Relaxed structures: In2Al2PSb3

In In2Al2PSb3, one Sb atom in 12 (site 1 of 3) was replaced by Si, As or Te. All runs used one cell of 32 atoms, in which the atoms and the lattice relaxed.

In2Al2PSb3 (P1), relaxed in r2SCAN+D3(BJ) (our DFT code):
32
Lattice="7.2376 -6.5427 0.016 5.9396 2.1825 7.4311 -8.5375 -2.1813 7.3974" pbc="T T T"
Sb 0.592 -2.182 1.351
In 3.329 -2.18 1.988
P 3.87 -4.361 3.33
In -0.847 -2.18 3.735
In 6.391 -4.36 3.752
Sb 0.106 -4.362 5.156
Sb 7.345 -2.18 5.173
Sb 0.107 0.001 5.157
Al 2.758 -4.361 5.435
Al -4.48 -2.181 5.419
Al 2.758 0.001 5.436
Sb 3.376 -6.543 6.87
Sb -3.862 -4.362 6.854
Sb 10.615 -4.361 6.887
Sb 3.377 -2.18 6.871
Al -1.261 -4.362 7.39
Al -8.499 -2.182 7.373
Al 5.977 -2.181 7.407
Al -1.261 0 7.39
Sb -0.708 -6.544 8.765
Sb 6.531 -4.362 8.782
Sb -0.707 -2.182 8.766
In 2.03 -6.542 9.401
In 9.268 -4.36 9.418
In 2.03 -2.179 9.402
P 2.571 -4.361 10.744
P -4.667 -2.18 10.728
P 2.572 0.002 10.744
In -2.146 -2.179 11.15
In 5.092 -4.36 11.166
Sb -1.192 0.001 12.571
Al 1.459 -4.361 12.85

In2Al2PSb3 (P1), relaxed in HISS (our DFT code):
32
Lattice="7.2267 -6.5347 0.0176 5.9299 2.1771 7.4216 -8.5217 -2.1773 7.3869" pbc="T T T"
Sb 0.597 -2.18 1.356
In 3.326 -2.177 1.986
P 3.871 -4.355 3.321
In 6.384 -4.357 3.746
In -0.843 -2.178 3.729
Sb 0.098 -4.356 5.145
Sb 0.097 0 5.145
Sb 7.323 -2.179 5.162
Al 2.751 -4.356 5.427
Al -4.475 -2.177 5.41
Al 2.751 0 5.427
Sb -3.856 -4.355 6.848
Sb 3.37 -6.534 6.866
Sb 10.596 -4.357 6.883
Sb 3.37 -2.178 6.866
Al -1.258 -4.358 7.384
Al -8.484 -2.179 7.367
Al 5.968 -2.181 7.401
Al -1.258 -0.002 7.384
Sb -0.699 -6.536 8.761
Sb 6.527 -4.359 8.778
Sb -0.699 -2.18 8.76
In 2.03 -6.533 9.391
In 9.256 -4.356 9.408
In 2.03 -2.178 9.391
P 2.576 -4.356 10.725
P -4.651 -2.177 10.708
P 2.575 0 10.725
In -2.138 -2.178 11.133
In 5.088 -4.357 11.151
Sb -1.199 0 12.549
Al 1.455 -4.356 12.831

In2Al2PSb3 (P1), relaxed in HSE06 (our DFT code):
32
Lattice="7.2643 -6.5682 0.0192 5.963 2.1892 7.4618 -8.5637 -2.1875 7.4218" pbc="T T T"
Sb 0.595 -2.19 1.357
In 3.34 -2.189 1.998
P 3.889 -4.378 3.344
In -0.846 -2.189 3.75
In 6.418 -4.378 3.769
Sb 0.107 -4.378 5.174
Sb 7.37 -2.19 5.194
Sb 0.106 0 5.174
Al -4.493 -2.188 5.438
Al 2.771 -4.378 5.458
Al 2.77 0.001 5.458
Sb 3.393 -6.567 6.899
Sb -3.871 -4.377 6.879
Sb 10.656 -4.379 6.919
Sb 3.392 -2.189 6.899
Al -1.262 -4.378 7.416
Al -8.526 -2.188 7.397
Al 6.001 -2.19 7.436
Al -1.263 0 7.417
Sb -0.705 -6.567 8.798
Sb 6.558 -4.379 8.818
Sb -0.705 -2.189 8.798
In 2.04 -6.566 9.44
In 2.039 -2.188 9.44
In 9.303 -4.378 9.46
P 2.589 -4.377 10.785
P -4.675 -2.187 10.766
P 2.588 0.001 10.786
In 5.117 -4.378 11.211
In -2.146 -2.188 11.191
Sb -1.194 0.001 12.616
Al 1.471 -4.377 12.9

In2Al2PSb3 (P1), relaxed in LDA (CP2K):
32
Lattice="7.1791 -6.493 0.0127 5.8892 2.1668 7.3685 -8.4723 -2.1654 7.3408" pbc="T T T"
Sb 0.586 -2.166 1.341
In 3.302 -2.163 1.968
P 3.838 -4.328 3.299
In 6.341 -4.327 3.718
In -0.839 -2.163 3.704
Sb 0.1 -4.329 5.113
Sb 7.281 -2.163 5.127
Sb 0.101 0.001 5.114
Al 2.731 -4.328 5.395
Al -4.449 -2.164 5.381
Al 2.731 0.002 5.395
Sb 3.346 -6.493 6.814
Sb -3.834 -4.33 6.801
Sb 10.527 -4.327 6.828
Sb 3.347 -2.163 6.815
Al -1.253 -4.33 7.331
Al -8.433 -2.166 7.317
Al 5.928 -2.164 7.344
Al -1.252 0 7.331
Sb -0.706 -6.495 8.695
Sb 6.475 -4.329 8.709
Sb -0.705 -2.166 8.696
In 2.009 -6.492 9.322
In 9.19 -4.326 9.336
In 2.01 -2.162 9.322
P -4.633 -2.164 10.64
P 2.547 -4.328 10.653
P 2.548 0.002 10.654
In 5.049 -4.326 11.072
In -2.131 -2.163 11.059
Sb -1.191 0.001 12.468
Al 1.439 -4.327 12.749

Si substituting for Sb (site 1 of 3) in In2Al2PSb3 (P1), 1 in 12, relaxed in r2SCAN (our DFT code):
32
Lattice="7.28 -6.4918 0.0209 5.9811 2.1674 7.4506 -8.5733 -2.1542 7.3941" pbc="T T T"
Sb 0.661 -2.16 1.367
In 3.485 -2.159 1.775
P 3.892 -4.296 3.315
In 6.413 -4.314 3.738
In -0.856 -2.182 3.702
Sb 0.108 -4.328 5.217
Sb 7.432 -2.152 5.204
Sb 0.114 -0.005 5.175
Al 2.782 -4.329 5.425
Al 2.782 0.011 5.422
Al -4.439 -2.31 5.517
Si -3.859 -4.323 6.837
Sb 3.394 -6.512 6.882
Sb 10.67 -4.304 6.908
Sb 3.399 -2.161 6.89
Al -1.468 -4.314 7.35
Al 6.007 -2.135 7.411
Al -1.285 0.004 7.407
Sb -0.701 -6.454 8.757
Sb 6.601 -4.317 8.81
Sb -0.703 -2.191 8.772
In 2.048 -6.464 9.422
In 2.049 -2.165 9.426
In 9.353 -4.33 9.46
P -4.69 -2.175 10.704
P 2.598 -4.313 10.808
P 2.594 -0.013 10.803
In -2.176 -2.137 11.144
In 5.126 -4.317 11.177
Sb -1.137 0.002 12.617
Al 1.536 -4.162 12.965
Al -2.581 0.011 14.82

Si substituting for Sb (site 1 of 3) in In2Al2PSb3 (P1), 1 in 12, relaxed in PBEsol (our DFT code):
32
Lattice="7.2501 -6.462 0.0203 5.9557 2.1572 7.4145 -8.5371 -2.1425 7.3579" pbc="T T T"
Sb 0.664 -2.15 1.37
In 3.471 -2.149 1.771
P 3.878 -4.274 3.287
In 6.383 -4.296 3.721
In -0.858 -2.174 3.688
Sb 0.113 -0.007 5.148
Sb 0.11 -4.307 5.195
Sb 7.405 -2.144 5.172
Al 2.775 -4.308 5.395
Al 2.772 0.01 5.393
Al -4.417 -2.299 5.488
Sb 3.377 -6.482 6.848
Si -3.851 -4.302 6.808
Sb 10.621 -4.284 6.873
Sb 3.382 -2.151 6.86
Al -1.466 -4.293 7.316
Al 5.984 -2.122 7.374
Al -1.28 0.004 7.376
Sb -0.695 -6.421 8.718
Sb -0.697 -2.184 8.737
Sb 6.575 -4.293 8.773
In 2.041 -6.434 9.374
In 9.315 -4.309 9.411
In 2.042 -2.155 9.381
P -4.669 -2.166 10.64
P 2.588 -4.295 10.746
P 2.582 -0.01 10.741
In 5.101 -4.293 11.126
In -2.17 -2.123 11.095
Sb -1.128 0.007 12.553
Al 1.533 -4.142 12.899
Al -2.571 0.011 14.749

Si substituting for Sb (site 1 of 3) in In2Al2PSb3 (P1), 1 in 12, relaxed in HSE06 (our DFT code):
32
Lattice="7.265 -6.4884 0.0257 5.9675 2.1593 7.443 -8.5543 -2.1571 7.39" pbc="T T T"
Sb 0.657 -2.159 1.367
In 3.474 -2.161 1.781
P 3.884 -4.295 3.313
In 6.401 -4.32 3.739
In -0.852 -2.186 3.704
Sb 0.107 -4.326 5.216
Sb 7.415 -2.153 5.2
Sb 0.112 -0.006 5.172
Al 2.779 -4.332 5.426
Al 2.779 0.006 5.42
Al -4.426 -2.311 5.514
Si -3.855 -4.32 6.837
Sb 3.385 -6.509 6.88
Sb 10.646 -4.304 6.905
Sb 3.39 -2.162 6.886
Al -1.463 -4.324 7.35
Al 5.995 -2.146 7.407
Al -1.283 -0.006 7.403
Sb -0.699 -6.455 8.755
Sb 6.585 -4.32 8.806
Sb -0.701 -2.194 8.767
In 2.046 -6.469 9.419
In 2.046 -2.171 9.421
In 9.333 -4.335 9.454
P -4.68 -2.177 10.695
P 2.592 -4.316 10.797
P 2.588 -0.017 10.789
In -2.169 -2.147 11.138
In 5.116 -4.326 11.172
Sb -1.137 -0.003 12.606
Al 1.538 -4.172 12.958
Al -2.575 -0.006 14.809

Si substituting for Sb (site 1 of 3) in In2Al2PSb3 (P1), 1 in 12, relaxed in LDA (CP2K):
32
Lattice="7.1852 -6.4105 0.0181 5.9009 2.1408 7.3551 -8.4625 -2.1253 7.3018" pbc="T T T"
Sb 0.658 -2.131 1.351
In 3.44 -2.132 1.758
P 3.839 -4.239 3.267
In 6.33 -4.262 3.686
In -0.844 -2.156 3.653
Sb 7.334 -2.127 5.131
Sb 0.108 -0.007 5.108
Sb 0.103 -4.274 5.153
Al 2.741 -4.274 5.361
Al 2.74 0.011 5.359
Al -4.387 -2.278 5.453
Sb 3.347 -6.431 6.793
Si -3.814 -4.268 6.755
Sb 10.528 -4.249 6.816
Sb 3.353 -2.134 6.804
Al -1.448 -4.257 7.26
Al 5.93 -2.104 7.314
Al -1.269 0.007 7.316
Sb -0.691 -6.37 8.645
Sb 6.515 -4.258 8.695
Sb -0.692 -2.162 8.662
In 2.023 -6.383 9.297
In 9.231 -4.274 9.332
In 2.023 -2.137 9.303
P -4.633 -2.149 10.564
P 2.559 -4.26 10.666
P 2.554 -0.01 10.663
In 5.059 -4.26 11.031
In -2.147 -2.108 11.002
Sb -1.126 0.005 12.454
Al 1.51 -4.111 12.804
Al -2.548 0.015 14.632

As substituting for Sb (site 1 of 3) in In2Al2PSb3 (P1), 1 in 12, relaxed in r2SCAN (our DFT code):
32
Lattice="7.2397 -6.5415 0.0147 5.9397 2.1819 7.4316 -8.5414 -2.181 7.4009" pbc="T T T"
Sb 0.616 -2.182 1.329
In 3.38 -2.179 1.883
P 3.879 -4.343 3.315
In -0.83 -2.195 3.719
In 6.409 -4.349 3.761
Sb 0.075 -4.364 5.187
Sb 7.376 -2.153 5.179
Sb 0.099 -0.006 5.156
Al 2.744 -4.367 5.428
Al 2.755 0.01 5.411
Al -4.439 -2.3 5.499
As -3.862 -4.361 6.846
Sb 3.371 -6.568 6.872
Sb 10.613 -4.335 6.888
Sb 3.375 -2.178 6.865
Al -1.423 -4.358 7.356
Al 5.981 -2.183 7.395
Al -1.265 -0.006 7.399
Sb -0.745 -6.514 8.746
Sb 6.544 -4.363 8.78
Sb -0.737 -2.209 8.751
In 2.004 -6.502 9.408
In 9.282 -4.379 9.445
In 2.02 -2.2 9.402
P -4.678 -2.178 10.691
P 2.58 -4.343 10.799
P 2.571 -0.036 10.782
In -2.158 -2.166 11.15
In 5.118 -4.367 11.172
Sb -1.159 -0.015 12.589
Al 1.494 -4.244 12.936
Al -2.564 0.005 14.803

As substituting for Sb (site 1 of 3) in In2Al2PSb3 (P1), 1 in 12, relaxed in PBEsol (our DFT code):
32
Lattice="7.2093 -6.5144 0.012 5.9131 2.1739 7.3935 -8.5087 -2.1725 7.3672" pbc="T T T"
Sb 0.613 -2.174 1.329
In 3.365 -2.169 1.871
P 3.864 -4.324 3.286
In 6.376 -4.332 3.746
In -0.833 -2.188 3.704
Sb 7.346 -2.144 5.146
Sb 0.098 -0.009 5.13
Sb 0.076 -4.346 5.163
Al 2.736 -4.349 5.396
Al 2.746 0.01 5.38
Al -4.418 -2.29 5.47
Sb 3.352 -6.541 6.838
As -3.855 -4.344 6.819
Sb 3.355 -2.169 6.833
Sb 10.561 -4.317 6.851
Al -1.419 -4.34 7.324
Al -8.471 -2.169 7.338
Al 5.956 -2.173 7.357
Al -1.26 -0.006 7.368
Sb -0.745 -6.488 8.71
Sb 6.516 -4.343 8.743
Sb -0.734 -2.201 8.718
In 1.992 -6.474 9.36
In 9.241 -4.359 9.396
In 2.009 -2.19 9.356
P -4.662 -2.169 10.627
P 2.568 -4.326 10.735
P 2.559 -0.035 10.718
In 5.089 -4.347 11.119
In -2.16 -2.155 11.1
Sb -1.155 -0.013 12.524
Al 1.486 -4.226 12.869

As substituting for Sb (site 1 of 3) in In2Al2PSb3 (P1), 1 in 12, relaxed in HISS (our DFT code):
32
Lattice="7.1953 -6.5014 0.0163 5.9027 2.1658 7.3852 -8.4858 -2.1661 7.3533" pbc="T T T"
Sb 0.62 -2.168 1.328
In 3.362 -2.166 1.874
P 3.861 -4.316 3.289
In 6.37 -4.324 3.735
In -0.823 -2.182 3.693
Sb 0.069 -4.337 5.147
Sb 7.321 -2.143 5.142
Sb 0.092 -0.006 5.118
Al 2.726 -4.34 5.394
Al 2.735 0.008 5.378
Al -4.415 -2.281 5.462
Sb 3.35 -6.526 6.835
As -3.84 -4.333 6.81
Sb 3.352 -2.166 6.828
Sb 10.545 -4.311 6.852
Al -1.408 -4.331 7.314
Al -8.449 -2.163 7.328
Al 5.944 -2.171 7.354
Al -1.256 -0.005 7.354
Sb -0.73 -6.473 8.698
Sb 6.51 -4.336 8.733
Sb -0.723 -2.193 8.702
In 2.011 -2.186 9.344
In 1.998 -6.464 9.351
In 9.227 -4.353 9.388
P -4.64 -2.165 10.618
P 2.569 -4.318 10.723
P 2.561 -0.036 10.707
In 5.087 -4.344 11.1
In -2.141 -2.155 11.076
Sb -1.159 -0.017 12.504
Al 1.482 -4.222 12.853

As substituting for Sb (site 1 of 3) in In2Al2PSb3 (P1), 1 in 12, relaxed in HSE06 (our DFT code):
32
Lattice="7.2325 -6.5348 0.0173 5.935 2.1779 7.4249 -8.5278 -2.1761 7.3885" pbc="T T T"
Sb 0.617 -2.179 1.33
In 3.375 -2.177 1.884
P 3.878 -4.338 3.31
In -0.828 -2.193 3.715
In 6.403 -4.346 3.76
Sb 0.1 -0.006 5.149
Sb 0.078 -4.359 5.178
Sb 7.368 -2.153 5.174
Al 2.745 -4.362 5.423
Al 2.755 0.01 5.408
Al -4.432 -2.292 5.489
As -3.855 -4.355 6.839
Sb 3.372 -6.559 6.865
Sb 10.604 -4.332 6.884
Sb 3.373 -2.176 6.859
Al -1.413 -4.352 7.347
Al -8.491 -2.172 7.359
Al 5.977 -2.18 7.389
Al -1.261 -0.004 7.389
Sb -0.737 -6.505 8.737
Sb -0.73 -2.204 8.742
Sb 6.541 -4.357 8.774
In 2.007 -6.496 9.397
In 9.274 -4.374 9.436
In 2.021 -2.196 9.391
P -4.665 -2.174 10.675
P 2.583 -4.339 10.781
P 2.574 -0.035 10.766
In -2.15 -2.164 11.136
In 5.116 -4.364 11.161
Sb -1.154 -0.015 12.572
Al 1.497 -4.241 12.919

As substituting for Sb (site 1 of 3) in In2Al2PSb3 (P1), 1 in 12, relaxed in LDA (CP2K):
32
Lattice="7.1482 -6.4611 0.0118 5.8626 2.1559 7.3346 -8.4366 -2.1547 7.3091" pbc="T T T"
Sb 0.608 -2.156 1.313
In 3.338 -2.152 1.856
P 3.828 -4.288 3.268
In 6.327 -4.297 3.71
In -0.82 -2.169 3.669
Sb 0.071 -4.31 5.121
Sb 7.279 -2.127 5.106
Sb 0.094 -0.008 5.09
Al 2.716 0.01 5.347
Al 2.705 -4.313 5.363
Al -4.389 -2.266 5.433
Sb 3.327 -6.486 6.785
As -3.819 -4.308 6.765
Sb 10.475 -4.283 6.797
Sb 3.33 -2.152 6.779
Al -1.4 -4.305 7.267
Al 5.906 -2.155 7.298
Al -1.249 -0.006 7.307
Sb -0.738 -6.437 8.636
Sb -0.727 -2.181 8.643
Sb 6.46 -4.307 8.666
In 1.977 -6.423 9.284
In 9.163 -4.322 9.318
In 1.993 -2.172 9.279
P -4.625 -2.152 10.552
P 2.534 -0.033 10.637
P 2.543 -4.292 10.654
In 5.051 -4.312 11.025
In -2.136 -2.138 11.007
Sb -1.15 -0.013 12.426
Al 1.466 -4.196 12.772
Al -2.536 0.004 14.614

Te substituting for Sb (site 1 of 3) in In2Al2PSb3 (P1), 1 in 12, relaxed in r2SCAN (our DFT code):
32
Lattice="7.2667 -6.6048 0.044 5.9664 2.1749 7.5125 -8.5699 -2.2313 7.4905" pbc="T T T"
Sb 0.593 -2.191 1.349
In 3.299 -2.236 2.204
P 3.89 -4.468 3.442
In 6.427 -4.419 3.832
In -0.836 -2.203 3.769
Sb 0.101 -4.415 5.208
Sb 7.37 -2.197 5.247
Sb 0.116 -0.015 5.215
Al -4.496 -2.168 5.417
Al 2.769 -4.453 5.548
Al 2.78 -0.014 5.52
Te -3.884 -4.419 6.905
Sb 3.385 -6.645 6.993
Sb 10.662 -4.41 6.995
Sb 3.389 -2.228 6.955
Al -1.259 -8.822 7.5
Al -1.219 -4.426 7.482
Al 5.999 -2.233 7.507
Al -1.264 -0.022 7.463
Sb -0.733 -6.622 8.891
Sb 6.566 -4.431 8.893
Sb -0.724 -2.222 8.864
In 2.046 -2.261 9.516
In 2.032 -6.651 9.559
In 9.318 -4.458 9.568
P 2.597 -0.057 10.849
P 2.592 -4.44 10.879
P -4.686 -2.21 10.898
In 5.128 -4.45 11.299
In -2.151 -2.24 11.281
Sb -1.192 -0.043 12.711
Al 1.461 -4.515 12.956

Te substituting for Sb (site 1 of 3) in In2Al2PSb3 (P1), 1 in 12, relaxed in PBEsol (our DFT code):
32
Lattice="7.2417 -6.5753 0.048 5.9446 2.1589 7.468 -8.5395 -2.2252 7.4499" pbc="T T T"
Sb 0.588 -2.18 1.347
In 3.278 -2.23 2.186
P 3.88 -4.444 3.408
In 6.401 -4.397 3.818
In -0.839 -2.194 3.753
Sb 0.102 -4.396 5.177
Sb 7.347 -2.187 5.217
Sb 0.12 -0.015 5.18
Al -4.477 -2.168 5.393
Al 2.76 -4.436 5.513
Al 2.774 -0.024 5.48
Te -3.879 -4.406 6.892
Sb 3.374 -2.223 6.918
Sb 3.373 -6.617 6.961
Sb 10.623 -4.401 6.962
Al -1.216 -4.409 7.446
Al -1.257 -0.024 7.421
Al -1.252 -8.783 7.464
Al 5.977 -2.231 7.466
Sb -0.718 -2.212 8.822
Sb -0.728 -6.595 8.854
Sb 6.547 -4.415 8.854
In 2.024 -6.627 9.508
In 9.286 -4.45 9.518
In 2.037 -2.262 9.463
P 2.586 -4.427 10.812
P -4.667 -2.212 10.818
P 2.59 -0.069 10.779
In 5.105 -4.439 11.241
In -2.148 -2.237 11.22
Sb -1.185 -0.05 12.635
Al 1.46 -4.506 12.891

Te substituting for Sb (site 1 of 3) in In2Al2PSb3 (P1), 1 in 12, relaxed in r2SCAN+D3(BJ) (our DFT code):
32
Lattice="7.2121 -6.5505 0.0139 5.9091 2.1774 7.4975 -8.5238 -2.1989 7.4941" pbc="T T T"
Sb 0.613 -2.178 1.359
In 3.333 -2.197 2.164
P 3.844 -4.425 3.44
In -0.835 -2.176 3.75
In 6.366 -4.373 3.809
Sb 0.082 -4.37 5.198
Sb 7.299 -2.169 5.23
Sb 0.096 -0.01 5.22
Al -4.472 -2.138 5.394
Al 2.733 -4.404 5.529
Al 2.743 0.012 5.518
Te -3.871 -4.377 6.854
Sb 3.347 -2.195 6.939
Sb 3.336 -6.59 6.964
Sb 10.569 -4.35 6.962
Al -1.233 -4.379 7.461
Al -8.475 -2.195 7.47
Al 5.945 -2.19 7.491
Al -1.273 -0.008 7.463
Sb -0.758 -6.556 8.877
Sb 6.5 -4.379 8.867
Sb -0.749 -2.194 8.861
In 1.999 -6.574 9.517
In 9.241 -4.377 9.523
In 2.013 -2.213 9.482
P 2.546 -4.382 10.837
P 2.552 -0.028 10.82
P -4.689 -2.151 10.914
In 5.068 -4.386 11.262
In -2.167 -2.191 11.273
Sb -1.213 -0.015 12.71
Al 1.427 -4.447 12.907

Te substituting for Sb (site 1 of 3) in In2Al2PSb3 (P1), 1 in 12, relaxed in HSE06 (our DFT code):
32
Lattice="7.2415 -6.6012 0.0158 5.9306 2.1892 7.5177 -8.5501 -2.2089 7.51" pbc="T T T"
Sb 0.599 -2.194 1.355
In 3.317 -2.214 2.177
P 3.864 -4.45 3.432
In 6.395 -4.411 3.817
In -0.835 -2.196 3.769
Sb 0.086 -4.407 5.208
Sb 7.324 -2.192 5.24
Sb 0.097 -0.01 5.227
Al -4.485 -2.15 5.419
Al 2.752 -4.43 5.541
Al 2.758 0.008 5.527
Te -3.88 -4.403 6.89
Sb 3.356 -6.628 6.98
Sb 10.609 -4.388 6.976
Sb 3.36 -2.208 6.957
Al -1.227 -4.409 7.484
Al -8.505 -2.2 7.483
Al 5.966 -2.214 7.509
Al -1.274 -0.006 7.48
Sb -0.746 -6.603 8.896
Sb 6.529 -4.415 8.889
Sb -0.744 -2.207 8.878
In 2.019 -6.615 9.547
In 2.025 -2.226 9.515
In 9.281 -4.418 9.552
P 2.565 -4.409 10.868
P -4.695 -2.172 10.922
P 2.567 -0.03 10.853
In 5.095 -4.425 11.294
In -2.166 -2.213 11.298
Sb -1.217 -0.021 12.735
Al 1.438 -4.476 12.949

Te substituting for Sb (site 1 of 3) in In2Al2PSb3 (P1), 1 in 12, relaxed in LDA (CP2K):
32
Lattice="7.1764 -6.5198 0.046 5.8921 2.1439 7.4049 -8.4663 -2.2088 7.3883" pbc="T T T"
Sb 0.583 -2.163 1.33
In 3.251 -2.212 2.161
P 3.841 -4.406 3.382
In -0.827 -2.176 3.718
In 6.349 -4.359 3.777
Sb 0.097 -4.361 5.135
Sb 0.115 -0.014 5.137
Sb 7.278 -2.168 5.173
Al -4.446 -2.147 5.356
Al 2.743 -0.024 5.441
Al 2.729 -4.395 5.473
Te -3.848 -4.37 6.841
Sb 3.343 -6.558 6.901
Sb 10.53 -4.364 6.902
Sb 3.344 -2.203 6.861
Al -1.245 -8.711 7.4
Al -1.202 -4.372 7.384
Al 5.923 -2.21 7.401
Al -1.248 -0.023 7.357
Sb -0.712 -2.192 8.742
Sb -0.721 -6.542 8.773
Sb 6.488 -4.377 8.771
In 2.007 -6.572 9.425
In 9.203 -4.41 9.433
In 2.019 -2.241 9.383
P 2.557 -4.39 10.727
P -4.63 -2.196 10.733
P 2.563 -0.066 10.695
In 5.063 -4.4 11.141
In -2.125 -2.22 11.12
Sb -1.181 -0.05 12.53
Al 1.437 -4.47 12.79
